Relaxed structures: Na2AgBiS4

The Na and Bi atoms of Na2AgBiS4 were arranged in different patterns on the sites that they share. All patterns used one cell of 16 atoms with 6 of these sites, and the atoms and the lattice relaxed.

Na2AgBiS4 (I-4), relaxed in r2SCAN (VASP):
{"group": "I-4", "cell": {"a": 6.384, "c": 10.851}, "sites": [["Ag", "2b", 0, 0, 0.5], ["Bi", "2c", 0, 0.5, 0.25], ["Na", "2a", 0, 0, 0], ["Na", "2d", 0, 0.5, 0.75], ["S", "8g", 0.2131, 0.7396, 0.3783]]}

Na2AgBiS4 (I-4), relaxed in PBEsol (VASP):
{"group": "I-4", "cell": {"a": 6.474, "c": 10.291}, "sites": [["Ag", "2b", 0, 0, 0.5], ["Bi", "2c", 0, 0.5, 0.25], ["Na", "2a", 0, 0, 0], ["Na", "2d", 0, 0.5, 0.75], ["S", "8g", 0.2097, 0.742, 0.3832]]}

Na2AgBiS4 (P-42c), P-4 order with 67% unlike pairs, relaxed in PBEsol (VASP):
{"group": "P-42c", "cell": {"a": 6.271, "c": 10.956}, "sites": [["Ag", "2b", 0, 0.5, 0.75], ["Bi", "2e", 0, 0, 0], ["Na", "2d", 0, 0.5, 0.25], ["Na", "2f", 0.5, 0.5, 0], ["S", "8n", 0.2179, 0.2514, 0.6253]]}

Na2AgBiS4 (P2), relaxed in PBEsol (VASP):
{"group": "P2", "cell": {"a": 6.711, "b": 7.996, "c": 6.82, "beta": 110.48}, "sites": [["Ag", "1a", 0, 0.4341, 0], ["Ag", "1d", 0.5, 0.9515, 0.5], ["Bi", "1b", 0, 0.1863, 0.5], ["Bi", "1d", 0.5, 0.4454, 0.5], ["Na", "1a", 0, 0.9281, 0], ["Na", "1b", 0, 0.6902, 0.5], ["Na", "1c", 0.5, 0.1809, 0], ["Na", "1c", 0.5, 0.697, 0], ["S", "2e", 0.2147, 0.2126, 0.2231], ["S", "2e", 0.2256, 0.6515, 0.2217], ["S", "2e", 0.2602, 0.4318, 0.7428], ["S", "2e", 0.2795, 0.9474, 0.705]]}

Na2AgBiS4 (P4/n), P-4 order with 33% unlike pairs, unstable to distortion according to a learned potential, relaxed in PBEsol (VASP):
{"group": "P4/n", "origin": 2, "cell": {"a": 6.888, "c": 7.552}, "sites": [["Ag", "2c", 0.25, 0.25, 0.768], ["Bi", "2a", 0.25, 0.75, 0], ["Na", "2b", 0.25, 0.75, 0.5], ["Na", "2c", 0.25, 0.25, 0.3703], ["S", "8g", 0.0218, 0.9573, 0.2363]]}
